Relaxed structures: MgCd6S7

In MgCd6S7, every Mg atom was replaced by Be, Hg or Pb. Each began in the structure of MgCd6S7, and the atoms and the lattice relaxed within its symmetry.

BeCd6S7 (R3m), unstable to distortion according to a learned potential, relaxed in HSE06 (VASP):
{"group": "R3m", "cell": {"a": 4.061, "c": 70.358}, "sites": [["Be", "3a", 0, 0, 0.0011], ["Cd", "3a", 0, 0, 0.2905], ["Cd", "3a", 0, 0, 0.4261], ["Cd", "3a", 0, 0, 0.5249], ["Cd", "3a", 0, 0, 0.71], ["Cd", "3a", 0, 0, 0.8089], ["Cd", "3a", 0, 0, 0.9076], ["S", "3a", 0, 0, 0.0303], ["S", "3a", 0, 0, 0.3266], ["S", "3a", 0, 0, 0.4621], ["S", "3a", 0, 0, 0.5609], ["S", "3a", 0, 0, 0.746], ["S", "3a", 0, 0, 0.8448], ["S", "3a", 0, 0, 0.9436]]}

BeCd6S7 (R3m), unstable to distortion according to a learned potential, relaxed in r2SCAN (VASP):
{"group": "R3m", "cell": {"a": 4.055, "c": 70.428}, "sites": [["Be", "3a", 0, 0, 0.9989], ["Cd", "3a", 0, 0, 0.0924], ["Cd", "3a", 0, 0, 0.1911], ["Cd", "3a", 0, 0, 0.2899], ["Cd", "3a", 0, 0, 0.475], ["Cd", "3a", 0, 0, 0.5738], ["Cd", "3a", 0, 0, 0.7095], ["S", "3a", 0, 0, 0.0565], ["S", "3a", 0, 0, 0.1552], ["S", "3a", 0, 0, 0.254], ["S", "3a", 0, 0, 0.4392], ["S", "3a", 0, 0, 0.5379], ["S", "3a", 0, 0, 0.6735], ["S", "3a", 0, 0, 0.9697]]}

HgCd6S7 (R3m), relaxed in HSE06 (VASP):
{"group": "R3m", "cell": {"a": 4.172, "c": 71.392}, "sites": [["Cd", "3a", 0, 0, 0.2854], ["Cd", "3a", 0, 0, 0.4287], ["Cd", "3a", 0, 0, 0.5237], ["Cd", "3a", 0, 0, 0.7144], ["Cd", "3a", 0, 0, 0.8095], ["Cd", "3a", 0, 0, 0.9045], ["Hg", "3a", 0, 0, 0.0001], ["S", "3a", 0, 0, 0.036], ["S", "3a", 0, 0, 0.3213], ["S", "3a", 0, 0, 0.4644], ["S", "3a", 0, 0, 0.5595], ["S", "3a", 0, 0, 0.7502], ["S", "3a", 0, 0, 0.8453], ["S", "3a", 0, 0, 0.9403]]}

PbCd6S7 (R3m), unstable to distortion according to a learned potential, relaxed in HSE06 (VASP):
{"group": "R3m", "cell": {"a": 4.189, "c": 73.967}, "sites": [["Cd", "3a", 0, 0, 0.2807], ["Cd", "3a", 0, 0, 0.4315], ["Cd", "3a", 0, 0, 0.5227], ["Cd", "3a", 0, 0, 0.7193], ["Cd", "3a", 0, 0, 0.8105], ["Cd", "3a", 0, 0, 0.9017], ["Pb", "3a", 0, 0, 0.0005], ["S", "3a", 0, 0, 0.0412], ["S", "3a", 0, 0, 0.3155], ["S", "3a", 0, 0, 0.4664], ["S", "3a", 0, 0, 0.5576], ["S", "3a", 0, 0, 0.7541], ["S", "3a", 0, 0, 0.8453], ["S", "3a", 0, 0, 0.9365]]}

PbCd6S7 (R3m), unstable to distortion according to a learned potential, relaxed in PBEsol (VASP):
{"group": "R3m", "cell": {"a": 4.147, "c": 73.287}, "sites": [["Cd", "3a", 0, 0, 0.2807], ["Cd", "3a", 0, 0, 0.4315], ["Cd", "3a", 0, 0, 0.5228], ["Cd", "3a", 0, 0, 0.7193], ["Cd", "3a", 0, 0, 0.8105], ["Cd", "3a", 0, 0, 0.9017], ["Pb", "3a", 0, 0, 0.0007], ["S", "3a", 0, 0, 0.0412], ["S", "3a", 0, 0, 0.3154], ["S", "3a", 0, 0, 0.4663], ["S", "3a", 0, 0, 0.5575], ["S", "3a", 0, 0, 0.754], ["S", "3a", 0, 0, 0.8453], ["S", "3a", 0, 0, 0.9365]]}

PbCd6S7 (R3m), unstable to distortion according to a learned potential, relaxed in r2SCAN (VASP):
{"group": "R3m", "cell": {"a": 4.184, "c": 73.922}, "sites": [["Cd", "3a", 0, 0, 0.0984], ["Cd", "3a", 0, 0, 0.1895], ["Cd", "3a", 0, 0, 0.2806], ["Cd", "3a", 0, 0, 0.4772], ["Cd", "3a", 0, 0, 0.5684], ["Cd", "3a", 0, 0, 0.7194], ["Pb", "3a", 0, 0, 0.9994], ["S", "3a", 0, 0, 0.0636], ["S", "3a", 0, 0, 0.1547], ["S", "3a", 0, 0, 0.2459], ["S", "3a", 0, 0, 0.4425], ["S", "3a", 0, 0, 0.5336], ["S", "3a", 0, 0, 0.6847], ["S", "3a", 0, 0, 0.9587]]}
